Cubic NiRuCuAl from first principles

This crystal was modelled from NiAgCuAl (F-43m; itself made from Cu3Al by substitution) by replacing Ag by Pt, then replacing Pt by Ru.

We optimised the atoms and lattice with plane-wave PBE in Quantum ESPRESSO, keeping the symmetry. For comparison we relaxed it with the machine-learned potential MACE-MPA-0.

Computing times, on virtual CPUs of a shared server
Method | k-points | One run
PBE (Quantum ESPRESSO) | 11×11×11 | 92 s on 4 CPUs
MACE-MPA-0 | n/a | under 1 s on 1 CPU
One run is the wall time to compute the 4-atom cell from scratch, at fixed geometry with those k-points, plus any analysis of its bands, orbitals and charges, which differs between methods.

The density of states is a broadened average over interpolated bands, and can be 20% or more from the value at the Fermi level itself. The Fermi velocity is from interpolated bands, which at times puts it 10 to 20% too low. Bulk NiRuCuAl was computed with parallel spins. At its relaxed geometry under PBE, one antiparallel start ends within 15 meV per magnetic atom, so the true order is left open.

data_NiRuCuAl
_symmetry_space_group_name_H-M 'F-43m'
_symmetry_Int_Tables_number 216
_cell_length_a 5.879
_cell_length_b 5.879
_cell_length_c 5.879
_cell_angle_alpha 90
_cell_angle_beta 90
_cell_angle_gamma 90
loop_
_atom_site_label
_atom_site_fract_x
_atom_site_fract_y
_atom_site_fract_z
Al1 0 0 0
Ni1 0 0 0.5
Cu1 0.25 0.25 0.25
Ru1 0.25 0.25 0.75

Formation energy (eV/atom): PBE gives −0.147, MACE-MPA-0 gives −0.167
Spin moment per atom (μB): PBE gives 0.25
Volume per atom (Å³): PBE gives 12.70, MACE-MPA-0 gives 12.54
Bulk modulus (GPa): MACE-MPA-0 gives 172
Density of states at E_F (states/eV per atom): PBE gives 1.16
Mean Fermi velocity (10⁵ m/s): PBE gives 1.9

It has no band gap in PBE, and the states at the Fermi level are mainly Ni d and Ru d.

At 0 K, MACE-MPA-0 finds it unstable, with imaginary vibration in a supercell of 32 atoms (down to 34i cm⁻¹).